Triclinic MgZn2CdSSeTe2 from first principles

MgZn2CdSSeTe2 was modelled from Zn4SSeTe2 (I-4; itself made from ZnSe by substitution) by making a 2 + 2 superlattice of Zn and Cd (001) planes, then replacing 50% of the Cd by Mg in an ordered pattern.

We optimised the atoms and lattice with plane-wave HSE06 in VASP. For comparison we relaxed it with r2SCAN (VASP).

Computing times, on virtual CPUs of a shared Intel Xeon server
Method | k-points | One run
HSE06 (VASP) | 2×2×1 | 4.3 min on 4 CPUs
r2SCAN (VASP) | 4×4×2 | 4.1 min on 8 CPUs
MN15 (VASP) | 3×3×1 | 2.4 min on 16 CPUs
One run is the wall time to compute the 16-atom cell from scratch, at fixed geometry with those k-points, plus any analysis of its bands, orbitals and charges, which differs between methods. Semilocal runs correct the energies, forces and stresses of HSE06 (VASP) for a coarse k-mesh, and a single run's time leaves them out.

Spin-orbit coupling is left out of the properties listed below, though the crystal holds Te. The formation energy's elemental references include the S8 molecule. The HSE06 k-mesh is coarse, which can put its gap about 0.1 eV off.

The crystal is triclinic (P1). Its primitive cell in extended XYZ format, in Å:
16
Lattice="5.9994 -0.0003 -0.0039 -0.0003 6.0074 0.0056 -0.0079 0.0114 12.1071" pbc="T T T"
S 3.018 0.026 2.811
S 5.967 3.047 9.294
Mg 4.431 1.266 4.393
Mg 4.727 4.467 7.718
Zn 1.436 4.342 10.659
Zn 4.532 1.705 10.654
Zn 1.685 1.465 1.454
Zn 4.316 4.565 1.451
Cd 1.528 4.673 4.423
Cd 1.326 1.566 7.685
Se 2.985 3.025 12.108
Se 5.921 6.012 6.058
Te 0.003 0.011 0
Te 3.074 3.01 6.052
Te 5.965 2.973 2.842
Te 3.016 5.994 9.267

At 0 K, the machine-learned potential MACE-MPA-0+D3(BJ) finds no imaginary vibration in a supercell of 64 atoms.

Method | Band gap (eV) | Formation energy (eV/atom) | Volume per atom (Å³)
HSE06 | 2.29 | −0.831 | 27.27
r2SCAN | 1.88 | −0.830 | 27.07

In HSE06 the gap is direct in this ordered cell. MN15 typically makes a semiconductor's gap 1.1 eV too wide. The hybrid MN15 in the program VASP disagrees on the band gap, giving 3.24 eV. LDA in the program VASP disagrees on the band gap, giving 1.12 eV.